Relaxed structures: K2PtC2

In K2PtC2, one C atom in 12 was replaced by N or P. All runs used one cell of 30 atoms, in which the atoms and the lattice relaxed.

K2PtC2 (P-3m1), relaxed in PBEsol:
{"group": "P-3m1", "cell": {"a": 5.091, "c": 5.201}, "sites": [["C", "2c", 0, 0, 0.3778], ["K", "2d", "1/3", "2/3", 0.7259], ["Pt", "1a", 0, 0, 0]]}

N substituting for C in K2PtC2 (P-3m1), 1 in 12, relaxed in r2SCAN:
{"group": "P31m", "cell": {"a": 8.904, "c": 10.371}, "sites": [["C", "1a", 0, 0, 0.3084], ["C", "1a", 0, 0, 0.6874], ["C", "1a", 0, 0, 0.8104], ["C", "2b", "1/3", "2/3", 0.1899], ["C", "2b", "1/3", "2/3", 0.3118], ["C", "2b", "1/3", "2/3", 0.6901], ["C", "2b", "1/3", "2/3", 0.8119], ["K", "3c", 0, 0.3355, 0.6415], ["K", "3c", 0, 0.336, 0.1363], ["K", "3c", 0, 0.6572, 0.3652], ["K", "3c", 0, 0.6632, 0.8566], ["N", "1a", 0, 0, 0.1918], ["Pt", "1a", 0, 0, 0.495], ["Pt", "1a", 0, 0, 0.9968], ["Pt", "2b", "1/3", "2/3", 0.0009], ["Pt", "2b", "1/3", "2/3", 0.5011]]}

N substituting for C in K2PtC2 (P-3m1), 1 in 12, relaxed in PBEsol:
{"group": "P31m", "cell": {"a": 8.852, "c": 10.343}, "sites": [["C", "1a", 0, 0, 0.3078], ["C", "1a", 0, 0, 0.6866], ["C", "1a", 0, 0, 0.8107], ["C", "2b", "1/3", "2/3", 0.1894], ["C", "2b", "1/3", "2/3", 0.3124], ["C", "2b", "1/3", "2/3", 0.6896], ["C", "2b", "1/3", "2/3", 0.8124], ["K", "3c", 0, 0.3354, 0.6395], ["K", "3c", 0, 0.3371, 0.1341], ["K", "3c", 0, 0.657, 0.368], ["K", "3c", 0, 0.6632, 0.8588], ["N", "1a", 0, 0, 0.1902], ["Pt", "1a", 0, 0, 0.4948], ["Pt", "1a", 0, 0, 0.9973], ["Pt", "2b", "1/3", "2/3", 0.0009], ["Pt", "2b", "1/3", "2/3", 0.5011]]}

P substituting for C in K2PtC2 (P-3m1), 1 in 12, relaxed in r2SCAN:
{"group": "P31m", "cell": {"a": 8.966, "c": 10.612}, "sites": [["C", "1a", 0, 0, 0.3468], ["C", "1a", 0, 0, 0.7013], ["C", "1a", 0, 0, 0.8196], ["C", "2b", "1/3", "2/3", 0.1852], ["C", "2b", "1/3", "2/3", 0.305], ["C", "2b", "1/3", "2/3", 0.6849], ["C", "2b", "1/3", "2/3", 0.8048], ["K", "3c", 0, 0.3391, 0.6376], ["K", "3c", 0, 0.3554, 0.1298], ["K", "3c", 0, 0.6648, 0.8571], ["K", "3c", 0, 0.6652, 0.368], ["P", "1a", 0, 0, 0.1968], ["Pt", "1a", 0, 0, 0.522], ["Pt", "1a", 0, 0, 0.9968], ["Pt", "2b", "1/3", "2/3", 0.4953], ["Pt", "2b", "1/3", "2/3", 0.9944]]}

P substituting for C in K2PtC2 (P-3m1), 1 in 12, relaxed in PBEsol:
{"group": "P31m", "cell": {"a": 8.908, "c": 10.586}, "sites": [["C", "1a", 0, 0, 0.3478], ["C", "1a", 0, 0, 0.7015], ["C", "1a", 0, 0, 0.8207], ["C", "2b", "1/3", "2/3", 0.1844], ["C", "2b", "1/3", "2/3", 0.3054], ["C", "2b", "1/3", "2/3", 0.6842], ["C", "2b", "1/3", "2/3", 0.8052], ["K", "3c", 0, 0.3396, 0.6354], ["K", "3c", 0, 0.3551, 0.1284], ["K", "3c", 0, 0.6647, 0.8589], ["K", "3c", 0, 0.6656, 0.3694], ["P", "1a", 0, 0, 0.1973], ["Pt", "1a", 0, 0, 0.5229], ["Pt", "1a", 0, 0, 0.9972], ["Pt", "2b", "1/3", "2/3", 0.495], ["Pt", "2b", "1/3", "2/3", 0.9943]]}
